Crystal record: TlRbSe (F-43m)

This crystal was derived from CsRbSe (F-43m) by replacing Cs by Tl.

The geometry is from HSE06 (VASP, 450 eV cutoff) under symmetry constraints. Single-point runs followed with all-electron PBEsol+SOC (FLEUR) and RPA@r2SCAN (VASP). Values from r2SCAN (VASP) follow a separate relaxation.

Computing times, on virtual CPUs of a shared Intel Xeon server
Method | k-points | One run
HSE06 (VASP) | 6×6×6 | not given
r2SCAN (VASP) | 6×6×6 | not given
PBEsol+SOC (FLEUR) | 6×6×6 | 8.1 min on 1 CPU
rSCAN (GPAW) | 6×6×6 | not given
DD-RSH-CAM (VASP) | 3×3×3 | not given
RPA@r2SCAN (VASP) | n/a | not given
One run is the wall time to compute the 3-atom cell from scratch, at fixed geometry with those k-points, plus any analysis of its bands, orbitals and charges, which differs between methods. One run of DD-RSH-CAM (VASP) leaves out the run for its permittivity. The RPA's time for a cell covers about twenty starts of its program, on the primitive cell and several k-meshes, which count as one run.

A machine-learned potential finds that this structure, once disturbed, distorts and gains at least 22 meV per atom. The RPA's numerical error is about 5 meV per atom in a crystal with a clear gap and 15 in one without, or at times three times that, so it doesn't resolve smaller differences.

Cubic, F-43m (No. 216), with a = 7.837 Å
Se 4c (1/4, 1/4, 1/4)
Rb 4b (0, 0, 1/2)
Tl 4a (0, 0, 0)

At 0 K, PBEsol in the program Quantum ESPRESSO finds almost no stiffness against one strain.

Property | Method and value
Band gap (eV) | HSE06 gives 1.89, r2SCAN gives 1.49, PBEsol+SOC gives 1.13
Formation energy (eV/atom) | HSE06 gives −0.724, r2SCAN gives −0.795, RPA@r2SCAN gives −0.754
Volume per atom (Å³) | HSE06 gives 40.11, r2SCAN gives 39.49
Harmonic-mean electron mass (m_e) | r2SCAN gives 0.606
Harmonic-mean hole mass (m_e) | r2SCAN gives 1.05

In HSE06 the gap is indirect; the conduction edge is mainly Tl p. LDA in the program ABINIT disagrees on the volume per atom, giving 35.76 Å³.